Relaxed structures: In3GaTe2Se2

One point defect at a time was put into In3GaTe2Se2: In vacancy (next to 1 Ga, 1 Se and 2 Te); Cu interstitial. The perfect cell has 32 atoms. Its lattice was held, and the atoms relaxed.

In3GaTe2Se2 (Pm), relaxed in r2SCAN+D3(BJ):
{"group": "Pm", "cell": {"a": 7.109, "b": 4.093, "c": 8.947, "beta": 104.13}, "sites": [["Ga", "1b", 0.5079, 0.5, 0.0053], ["In", "1a", 0.0047, 0, 0.0139], ["In", "1a", 0.1127, 0, 0.3328], ["In", "1b", 0.5935, 0.5, 0.3079], ["Se", "1a", 0.6235, 0, 0.886], ["Se", "1b", 0.3237, 0.5, 0.4669], ["Te", "1a", 0.8116, 0, 0.4858], ["Te", "1b", 0.1378, 0.5, 0.8476]]}

In3GaTe2Se2 (Pm), relaxed in r2SCAN+D3(BJ)-ATM:
{"group": "Pm", "cell": {"a": 7.115, "b": 4.098, "c": 8.987, "beta": 104.04}, "sites": [["Ga", "1b", 0.508, 0.5, 0.0061], ["In", "1a", 0.0048, 0, 0.0144], ["In", "1a", 0.1125, 0, 0.3318], ["In", "1b", 0.5934, 0.5, 0.3076], ["Se", "1a", 0.6239, 0, 0.8875], ["Se", "1b", 0.3228, 0.5, 0.4654], ["Te", "1a", 0.8115, 0, 0.4845], ["Te", "1b", 0.1384, 0.5, 0.849]]}

A neutral In vacancy (next to 1 Ga, 1 Se and 2 Te) in In3GaTe2Se2 (Pm), 32-atom cell, relaxed in r2SCAN+D3(BJ):
31
Lattice="4.8306 0 8.7291 -7.1091 8.1867 -0.0767 -7.1091 -8.1867 -0.0767" pbc="T T T"
Ga -3.481 1.974 0.025
Ga -10.382 1.666 0.1
In -7.055 -4.145 0.156
Ga -3.526 -2.166 0.173
In -7.005 4.009 0.181
In 0.012 -0.127 0.309
In -10.781 -1.874 2.376
In -7.117 0.134 2.549
Te -9.947 0.904 2.688
In -3.641 2.157 2.664
In -3.685 -2.086 2.817
In -7.085 -4.099 2.926
In -7.119 4.209 2.951
In 0.056 0.155 3.066
Se -6.088 -1.874 3.973
Se -5.959 2.038 3.959
Se -5.797 6.25 4.025
Se -5.867 -6.034 4.094
Te -2.545 4.334 4.14
Te -2.513 0.082 4.212
Te -2.474 -4.12 4.296
Te -0.819 -2.269 7.276
Te -8.132 -2.111 7.27
Te -0.884 2.052 7.297
Se -4.596 -0.196 7.477
Se -4.598 -4.237 7.604
Te -7.896 1.904 7.581
Se 2.443 -0.129 7.848
Se -4.658 3.848 7.962
Ga -5.757 -2.198 8.501
In -2.13 -0.144 8.535

A neutral In vacancy (next to 1 Ga, 1 Se and 2 Te) in In3GaTe2Se2 (Pm), 32-atom cell, relaxed in rVV10:
31
Lattice="4.9459 0 8.6328 -7.273 8.3739 -0.0789 -7.273 -8.3739 -0.0789" pbc="T T T"
Ga -3.551 2.013 -0.039
In -7.23 -4.266 0.137
Ga -3.591 -2.226 0.121
Ga -10.63 1.71 0.062
In -7.179 4.1 0.144
In 0.015 -0.119 0.249
In -11.004 -1.902 2.387
In -7.324 0.153 2.583
Te -10.216 0.938 2.738
In -3.731 2.22 2.654
In -3.753 -2.129 2.828
In -7.251 -4.198 2.962
In -7.286 4.298 2.975
In 0.078 0.146 3.065
Se -6.215 -1.918 3.993
Se -6.086 2.086 4.005
Se -5.962 -6.185 4.122
Se -5.925 6.386 4.064
Te -2.553 0.101 4.21
Te -2.608 4.422 4.184
Te -2.537 -4.212 4.337
Te -0.863 -2.327 7.144
Te -8.318 -2.165 7.109
Te -0.904 2.096 7.131
Se -4.7 -0.189 7.309
Se -4.689 -4.342 7.425
Te -8.077 1.958 7.398
Se 2.512 -0.134 7.665
Se -4.757 3.93 7.775
Ga -5.879 -2.255 8.361
In -2.189 -0.135 8.409

A neutral In vacancy (next to 1 Ga, 1 Se and 2 Te) in In3GaTe2Se2 (Pm), 32-atom cell, relaxed in r2SCAN+D3(BJ)-ATM:
31
Lattice="4.8376 0 8.7733 -7.115 8.1951 -0.0794 -7.115 -8.1951 -0.0794" pbc="T T T"
Ga -3.484 1.976 0.033
Ga -10.387 1.664 0.101
In -7.057 -4.15 0.158
Ga -3.529 -2.171 0.183
In -7.007 4.012 0.184
In 0.015 -0.13 0.314
In -10.791 -1.876 2.377
In -7.122 0.135 2.548
Te -9.955 0.902 2.689
In -3.647 2.161 2.674
In -3.69 -2.086 2.829
In -7.093 -4.102 2.93
In -7.127 4.215 2.956
In 0.054 0.156 3.073
Se -6.098 -1.874 3.977
Se -5.968 2.041 3.962
Se -5.803 6.259 4.027
Se -5.88 -6.038 4.099
Te -2.548 4.341 4.145
Te -2.516 0.085 4.22
Te -2.474 -4.116 4.309
Te -0.812 -2.273 7.322
Te -8.132 -2.116 7.314
Te -0.878 2.054 7.343
Se -4.594 -0.198 7.521
Te -7.896 1.904 7.628
Se -4.596 -4.244 7.652
Se 2.449 -0.13 7.904
Se -4.657 3.851 8.014
Ga -5.756 -2.202 8.546
In -2.125 -0.145 8.577

A neutral Cu interstitial in In3GaTe2Se2 (Pm), 32-atom cell, relaxed in r2SCAN+D3(BJ):
33
Lattice="4.8306 0 8.7291 -7.1091 8.1867 -0.0767 -7.1091 -8.1867 -0.0767" pbc="T T T"
In -14.128 -0.021 -0.06
In -7.019 4.115 0.016
In -7.058 -4.146 0.052
Ga -3.507 -2.047 0.137
In -7.058 0.053 0.052
In -10.55 -2.047 2.49
In -10.656 2.041 2.512
In -3.547 2.052 2.588
In -3.543 -2.047 2.743
In -7 -4.099 2.824
In -7 0.005 2.824
In -7.028 4.022 2.795
In 0.081 0.071 2.872
Se -5.788 6.14 3.904
Se -5.804 -6.133 4.02
Se -5.843 -2.047 4.032
Se -5.804 2.039 4.02
Te -9.5 0.004 4.102
Te -2.378 -4.13 4.209
Te -2.378 0.036 4.209
Te -2.391 4.09 4.179
Cu 1.622 -2.047 6.321
Te -7.98 -2.047 7.232
Te -8.014 2.039 7.222
Te -0.905 2.054 7.298
Te -0.934 -2.047 7.365
Se -4.616 -4.084 7.592
Se -4.616 -0.009 7.592
Se -4.651 4.174 7.633
Se 2.459 -0.081 7.71
Ga -5.691 -2.047 8.591
Ga -5.728 2.016 8.593
Ga 1.381 2.078 8.669

A neutral Cu interstitial in In3GaTe2Se2 (Pm), 32-atom cell, relaxed in rVV10:
33
Lattice="4.9459 0 8.6328 -7.273 8.3739 -0.0789 -7.273 -8.3739 -0.0789" pbc="T T T"
In -14.457 -0.017 -0.106
In -7.227 -4.244 0.033
In -7.227 0.057 0.033
In -7.184 4.204 -0.027
Ga -3.606 -2.093 0.154
In -10.739 -2.093 2.448
In -10.892 2.087 2.51
In -3.619 2.1 2.589
In -3.619 -2.093 2.801
In -7.199 4.078 2.795
In -7.159 -4.194 2.862
In -7.159 0.007 2.862
In 0.074 0.108 2.874
Se -5.912 6.28 3.796
Se -5.914 -6.273 4.061
Se -5.976 -2.093 4.092
Te -9.735 -0.001 4.127
Se -5.914 2.086 4.061
Te -2.433 -4.236 4.25
Te -2.433 0.049 4.25
Te -2.462 4.188 4.206
Cu 1.676 -2.093 6.222
Te -8.166 -2.093 7.074
Te -8.212 2.092 7.051
Te -0.939 2.095 7.13
Te -0.966 -2.093 7.229
Se -4.703 -4.193 7.399
Se -4.703 0.006 7.399
Se -4.755 4.261 7.495
Se 2.518 -0.075 7.574
Ga -5.795 -2.093 8.41
Ga -5.879 2.052 8.441
Ga 1.394 2.135 8.52

A neutral Cu interstitial in In3GaTe2Se2 (Pm), 32-atom cell, relaxed in r2SCAN+D3(BJ)-ATM:
33
Lattice="4.8376 0 8.7733 -7.115 8.1951 -0.0794 -7.115 -8.1951 -0.0794" pbc="T T T"
In -14.14 -0.025 -0.061
In -7.025 4.122 0.019
In -7.062 -4.149 0.052
Ga -3.509 -2.049 0.138
In -7.062 0.051 0.052
In -10.565 -2.049 2.501
In -10.664 2.044 2.517
In -3.549 2.054 2.596
In -3.545 -2.049 2.747
In -7.005 -4.102 2.825
In -7.005 0.005 2.825
In -7.031 4.032 2.802
In 0.084 0.065 2.882
Se -5.793 6.146 3.929
Se -5.811 -6.139 4.021
Se -5.849 -2.049 4.034
Se -5.811 2.042 4.021
Te -9.505 0.004 4.106
Te -2.38 -4.133 4.216
Te -2.38 0.035 4.216
Te -2.39 4.093 4.185
Cu 1.626 -2.049 6.354
Te -7.981 -2.049 7.275
Te -8.018 2.04 7.267
Te -0.903 2.058 7.347
Te -0.928 -2.049 7.408
Se -4.618 -4.086 7.643
Se -4.618 -0.011 7.643
Se -4.651 4.182 7.676
Se 2.464 -0.085 7.756
Ga -5.695 -2.049 8.643
Ga -5.729 2.02 8.638
Ga 1.386 2.077 8.718
